Relaxed structures: InGa3N2As2

Films of InGa3N2As2 with (010) faces were cut to different thicknesses. Each has the bulk's composition, and bare surfaces. Indices refer to the conventional cell of the ordered crystal (Cm). On the hexagonal axes of the simpler crystal in which Ga and In aren't told apart, (010) is of the type {11-20}. The in-plane lattice was held at the bulk's, and all atoms relaxed.

InGa3N2As2 (Cm), relaxed in r2SCAN:
{"group": "Cm", "cell": {"a": 13.969, "b": 3.619, "c": 6.351, "beta": 116.93}, "sites": [["As", "2a", 0.4224, 0.5, 0.5708], ["As", "2a", 0.4343, 0, 0.113], ["Ga", "2a", 0.0255, 0, 0.3604], ["Ga", "2a", 0.226, 0.5, 0.3956], ["Ga", "2a", 0.2351, 0, 0.9056], ["In", "2a", 0.0258, 0.5, 0.8555], ["N", "2a", 0.1835, 0, 0.5199], ["N", "2a", 0.1976, 0.5, 0.0291]]}

InGa3N2As2 (Cm), relaxed in PBEsol:
{"group": "Cm", "cell": {"a": 14.024, "b": 3.581, "c": 6.315, "beta": 116.68}, "sites": [["As", "2a", 0.4215, 0.5, 0.277], ["As", "2a", 0.433, 0, 0.7534], ["Ga", "2a", 0.0282, 0, 0.6941], ["Ga", "2a", 0.2248, 0.5, 0.0548], ["Ga", "2a", 0.2334, 0, 0.5627], ["In", "2a", 0.0266, 0.5, 0.1955], ["N", "2a", 0.1848, 0, 0.8475], ["N", "2a", 0.1975, 0.5, 0.3651]]}

InGa3N2As2 (Cm), relaxed in r2SCAN+D3(BJ):
{"group": "Cm", "cell": {"a": 13.92, "b": 3.601, "c": 6.313, "beta": 116.88}, "sites": [["As", "2a", 0.4217, 0.5, 0.5705], ["As", "2a", 0.434, 0, 0.1126], ["Ga", "2a", 0.0255, 0, 0.3607], ["Ga", "2a", 0.2257, 0.5, 0.3956], ["Ga", "2a", 0.2351, 0, 0.9048], ["In", "2a", 0.0262, 0.5, 0.8555], ["N", "2a", 0.1836, 0, 0.5208], ["N", "2a", 0.1981, 0.5, 0.0295]]}

The (010) surface of InGa3N2As2 (Cm), 3.6 Å film, relaxed in r2SCAN:
16
Lattice="12.4558 0.0214 0 0.0018 6.349 0 0 0 14.7947" pbc="T T F"
As 0.953 5.431 5.931
As 7.182 5.691 5.93
Ga 3.093 5.567 7.077
Ga 9.321 5.568 7.077
N 4.047 0.8 7.396
Ga 5.929 0.804 7.396
N 10.179 0.811 7.397
In 12.242 0.815 7.398
N 3.952 3.975 7.398
In 6.015 3.979 7.397
N 10.276 3.985 7.399
Ga 12.157 3.989 7.398
Ga 3.092 2.382 7.717
Ga 9.32 2.403 7.718
As 7.18 2.268 8.864
As 0.953 2.506 8.864

The (010) surface of InGa3N2As2 (Cm), 3.6 Å film, relaxed in PBEsol:
16
Lattice="12.5295 -0.0003 0 -0.0092 6.317 0 0 0 14.7947" pbc="T T F"
As 0.953 5.408 5.93
As 7.218 5.649 5.93
Ga 3.097 5.534 7.082
Ga 9.361 5.519 7.083
N 4.076 0.79 7.397
Ga 5.961 0.789 7.398
N 10.243 0.789 7.399
In 12.305 0.789 7.398
N 3.973 3.948 7.396
In 6.036 3.947 7.397
N 10.336 3.948 7.397
Ga 12.221 3.948 7.397
Ga 3.101 2.361 7.711
Ga 9.366 2.375 7.712
As 7.223 2.249 8.864
As 0.958 2.49 8.864

The (010) surface of InGa3N2As2 (Cm), 3.6 Å film, relaxed in r2SCAN+D3(BJ):
16
Lattice="12.4179 0.0183 0 0.0003 6.3124 0 0 0 14.7947" pbc="T T F"
As 0.947 5.399 5.915
As 7.156 5.658 5.914
Ga 3.078 5.534 7.066
Ga 9.287 5.532 7.066
N 4.036 0.795 7.397
Ga 5.915 0.798 7.397
N 10.149 0.804 7.397
In 12.209 0.808 7.397
N 3.94 3.951 7.398
In 6 3.955 7.397
N 10.245 3.96 7.398
Ga 12.124 3.963 7.398
Ga 3.078 2.367 7.729
Ga 9.287 2.387 7.729
As 7.156 2.252 8.88
As 0.947 2.493 8.88

The (010) surface of InGa3N2As2 (Cm), 5.4 Å film, relaxed in r2SCAN:
24
Lattice="12.4558 0.0214 0 0.0018 6.349 0 0 0 16.5894" pbc="T T F"
As 7.115 5.19 5.922
As 0.892 4.994 6.04
In 12.186 0.906 6.483
Ga 5.894 0.78 6.648
N 4.03 0.901 6.815
N 10.125 1.043 6.781
Ga 3.111 5.592 6.913
Ga 9.316 5.703 6.906
Ga 3.473 2.131 8.295
As 7.101 2.094 8.295
Ga 9.651 2.198 8.295
As 0.951 2.286 8.295
N 3.852 4.28 8.295
In 6.07 4.436 8.295
N 10.171 4.36 8.295
Ga 12.226 4.455 8.295
Ga 3.111 5.592 9.676
Ga 9.316 5.703 9.683
N 4.03 0.901 9.775
N 10.125 1.043 9.809
Ga 5.894 0.78 9.942
In 12.186 0.906 10.106
As 0.892 4.994 10.55
As 7.115 5.19 10.668

The (010) surface of InGa3N2As2 (Cm), 5.4 Å film, relaxed in PBEsol:
24
Lattice="12.5295 -0.0003 0 -0.0092 6.317 0 0 0 16.5894" pbc="T T F"
As 7.146 5.137 5.931
As 0.884 4.948 6.052
In 12.255 0.869 6.507
Ga 5.925 0.76 6.663
N 4.054 0.896 6.807
N 10.188 1.031 6.773
Ga 3.11 5.563 6.923
Ga 9.349 5.667 6.917
Ga 3.508 2.123 8.295
As 7.156 2.075 8.295
Ga 9.728 2.19 8.295
As 0.965 2.284 8.295
N 3.874 4.237 8.295
N 10.223 4.31 8.295
In 6.089 4.408 8.295
Ga 12.277 4.428 8.295
Ga 3.11 5.563 9.666
Ga 9.349 5.667 9.673
N 4.054 0.896 9.782
N 10.188 1.031 9.817
Ga 5.925 0.76 9.926
In 12.255 0.869 10.083
As 0.884 4.948 10.537
As 7.146 5.137 10.659

The (010) surface of InGa3N2As2 (Cm), 5.4 Å film, relaxed in r2SCAN+D3(BJ):
24
Lattice="12.4179 0.0183 0 0.0003 6.3124 0 0 0 16.5894" pbc="T T F"
As 7.091 5.148 5.918
As 0.884 4.953 6.038
In 12.151 0.902 6.475
Ga 5.878 0.777 6.644
N 4.017 0.901 6.813
N 10.092 1.042 6.78
Ga 3.097 5.558 6.912
Ga 9.284 5.667 6.905
Ga 3.464 2.126 8.295
As 7.085 2.078 8.295
Ga 9.625 2.194 8.295
As 0.951 2.267 8.295
N 3.839 4.252 8.295
N 10.138 4.331 8.295
In 6.052 4.413 8.295
Ga 12.189 4.428 8.295
Ga 3.097 5.558 9.678
Ga 9.284 5.667 9.685
N 4.017 0.901 9.776
N 10.092 1.042 9.81
Ga 5.878 0.777 9.946
In 12.151 0.902 10.114
As 0.884 4.953 10.552
As 7.091 5.148 10.671

The (010) surface of InGa3N2As2 (Cm), 7.2 Å film, relaxed in r2SCAN:
32
Lattice="12.4558 0.0214 0 0.0018 6.349 0 0 0 18.3841" pbc="T T F"
As 7.124 5.324 5.771
As 0.94 5.017 5.871
In 12.18 0.817 6.55
Ga 5.896 0.762 6.807
N 10.152 0.919 7.025
Ga 9.239 5.623 7.044
N 4.046 0.846 7.126
Ga 3.021 5.581 7.082
In 6.013 4.382 7.985
Ga 12.188 4.376 8.005
N 10.171 4.29 8.204
Ga 9.635 2.194 8.33
As 0.915 2.259 8.271
N 3.843 4.27 8.284
As 7.086 2.116 8.377
Ga 3.437 2.199 8.366
As 0.859 5.279 10.007
Ga 9.666 5.384 10.018
N 10.07 1.106 10.1
Ga 3.408 5.358 10.054
As 7.144 5.444 10.113
N 3.942 1.105 10.18
Ga 5.959 1.191 10.379
In 12.24 1.218 10.4
Ga 3.01 2.438 11.34
Ga 9.248 2.417 11.302
N 10.275 4.031 11.259
N 3.925 4.083 11.359
Ga 12.125 3.947 11.578
In 5.953 3.981 11.834
As 7.167 1.853 12.513
As 0.895 2.139 12.613

The (010) surface of InGa3N2As2 (Cm), 7.2 Å film, relaxed in PBEsol:
32
Lattice="12.5295 -0.0003 0 -0.0092 6.317 0 0 0 18.3841" pbc="T T F"
As 7.154 5.284 5.77
As 0.931 4.981 5.878
In 12.251 0.779 6.596
Ga 5.925 0.742 6.83
N 10.212 0.902 7.029
N 4.067 0.839 7.128
Ga 3.014 5.55 7.098
Ga 9.263 5.585 7.062
In 6.036 4.342 7.974
Ga 12.24 4.337 8.002
N 10.222 4.247 8.206
Ga 9.711 2.179 8.344
As 0.927 2.253 8.301
N 3.867 4.237 8.283
As 7.138 2.089 8.398
Ga 3.469 2.187 8.379
As 0.868 5.248 9.986
Ga 3.442 5.337 10.04
Ga 9.729 5.345 10.005
N 10.136 1.078 10.101
As 7.187 5.412 10.083
N 3.962 1.088 10.178
Ga 5.98 1.179 10.382
In 12.306 1.183 10.41
Ga 3.002 2.427 11.322
Ga 9.283 2.392 11.286
N 10.327 3.997 11.256
N 3.943 4.061 11.355
Ga 12.186 3.9 11.554
In 5.982 3.938 11.788
As 7.2 1.822 12.506
As 0.893 2.126 12.614

The (010) surface of InGa3N2As2 (Cm), 7.2 Å film, relaxed in r2SCAN+D3(BJ):
32
Lattice="12.4179 0.0183 0 0.0003 6.3124 0 0 0 18.3841" pbc="T T F"
As 7.101 5.284 5.765
As 0.933 4.976 5.869
In 12.145 0.813 6.543
Ga 5.88 0.759 6.802
N 10.12 0.917 7.023
Ga 9.206 5.588 7.043
N 4.032 0.845 7.122
Ga 3.007 5.546 7.081
Ga 12.151 4.348 8.007
In 5.994 4.356 7.982
N 10.138 4.262 8.208
As 0.914 2.24 8.276
Ga 9.609 2.187 8.332
N 3.829 4.244 8.288
As 7.068 2.098 8.379
Ga 3.427 2.19 8.368
As 0.86 5.245 10.005
Ga 9.636 5.355 10.016
N 10.038 1.097 10.097
Ga 3.4 5.334 10.052
As 7.124 5.405 10.108
N 3.929 1.097 10.176
Ga 5.942 1.183 10.377
In 12.203 1.209 10.402
Ga 2.997 2.423 11.341
Ga 9.215 2.399 11.303
N 10.241 4.011 11.262
N 3.911 4.064 11.361
Ga 12.089 3.924 11.582
In 5.936 3.96 11.841
As 7.142 1.829 12.515
As 0.892 2.119 12.619

The (010) surface of InGa3N2As2 (Cm), 9.0 Å film, relaxed in r2SCAN:
40
Lattice="12.4558 0.0214 0 0.0018 6.349 0 0 0 20.1788" pbc="T T F"
As 7.142 5.241 5.768
As 0.911 4.974 5.939
In 12.108 0.807 6.419
Ga 5.866 0.714 6.673
N 4.04 0.808 7.097
N 10.134 0.914 7.071
Ga 2.997 5.57 7.143
Ga 9.211 5.631 7.13
As 0.958 2.268 8.026
In 6.002 4.369 7.996
Ga 12.185 4.374 8.095
As 7.096 2.103 8.156
Ga 3.434 2.133 8.412
Ga 9.6 2.18 8.412
N 3.834 4.251 8.401
N 10.171 4.309 8.378
N 3.974 1.178 10.089
Ga 5.972 1.187 10.089
N 10.086 1.222 10.089
In 12.269 1.26 10.089
As 0.828 5.243 10.089
Ga 3.388 5.252 10.089
As 7.144 5.409 10.089
Ga 9.683 5.39 10.089
Ga 3.434 2.133 11.767
Ga 9.6 2.18 11.767
N 3.834 4.251 11.778
N 10.171 4.309 11.8
As 7.096 2.103 12.023
Ga 12.185 4.374 12.084
As 0.958 2.268 12.152
In 6.002 4.369 12.183
Ga 2.997 5.57 13.036
Ga 9.211 5.631 13.049
N 4.04 0.808 13.082
N 10.134 0.914 13.108
Ga 5.866 0.714 13.506
In 12.108 0.807 13.76
As 0.911 4.974 14.239
As 7.142 5.241 14.411

The (010) surface of InGa3N2As2 (Cm), 9.0 Å film, relaxed in PBEsol:
40
Lattice="12.5295 -0.0003 0 -0.0092 6.317 0 0 0 20.1788" pbc="T T F"
As 7.166 5.184 5.783
As 0.898 4.922 5.972
In 12.167 0.768 6.443
Ga 5.89 0.691 6.687
N 4.057 0.8 7.099
N 10.188 0.897 7.076
Ga 2.99 5.535 7.169
Ga 9.227 5.594 7.155
As 0.97 2.267 8.022
In 6.026 4.331 8.01
Ga 12.23 4.347 8.114
As 7.147 2.071 8.165
Ga 3.46 2.125 8.417
Ga 9.672 2.173 8.42
N 3.858 4.218 8.412
N 10.219 4.266 8.387
N 3.994 1.134 10.089
Ga 6 1.163 10.089
N 10.159 1.198 10.089
In 12.348 1.24 10.089
As 0.846 5.214 10.089
Ga 3.442 5.27 10.089
As 7.197 5.367 10.089
Ga 9.753 5.373 10.089
Ga 3.46 2.125 11.762
Ga 9.672 2.173 11.759
N 3.858 4.218 11.767
N 10.219 4.266 11.792
As 7.147 2.071 12.014
Ga 12.23 4.347 12.064
As 0.97 2.267 12.157
In 6.026 4.331 12.168
Ga 2.99 5.535 13.01
Ga 9.227 5.594 13.023
N 4.057 0.8 13.079
N 10.188 0.897 13.102
Ga 5.89 0.691 13.492
In 12.167 0.768 13.735
As 0.898 4.922 14.207
As 7.166 5.184 14.396

The (010) surface of InGa3N2As2 (Cm), 9.0 Å film, relaxed in r2SCAN+D3(BJ):
40
Lattice="12.4179 0.0183 0 0.0003 6.3124 0 0 0 20.1788" pbc="T T F"
As 7.119 5.199 5.767
As 0.903 4.933 5.942
In 12.071 0.804 6.412
Ga 5.849 0.71 6.671
N 4.026 0.806 7.097
N 10.103 0.913 7.074
Ga 2.982 5.533 7.145
Ga 9.178 5.596 7.133
As 0.958 2.251 8.031
In 5.982 4.343 7.998
Ga 12.146 4.347 8.101
As 7.077 2.084 8.161
Ga 3.423 2.126 8.416
Ga 9.572 2.176 8.416
N 3.821 4.226 8.409
N 10.138 4.28 8.385
N 3.957 1.151 10.089
Ga 5.955 1.172 10.089
N 10.052 1.209 10.089
In 12.23 1.251 10.089
As 0.832 5.21 10.089
Ga 3.387 5.252 10.089
As 7.126 5.368 10.089
Ga 9.654 5.37 10.089
Ga 3.423 2.126 11.763
Ga 9.572 2.176 11.763
N 3.821 4.226 11.77
N 10.138 4.28 11.794
As 7.077 2.084 12.018
As 0.958 2.251 12.148
Ga 12.146 4.347 12.078
In 5.982 4.343 12.181
Ga 2.982 5.533 13.033
Ga 9.178 5.596 13.046
N 4.026 0.806 13.082
N 10.103 0.913 13.105
Ga 5.849 0.71 13.508
In 12.071 0.804 13.767
As 0.903 4.933 14.237
As 7.119 5.199 14.412
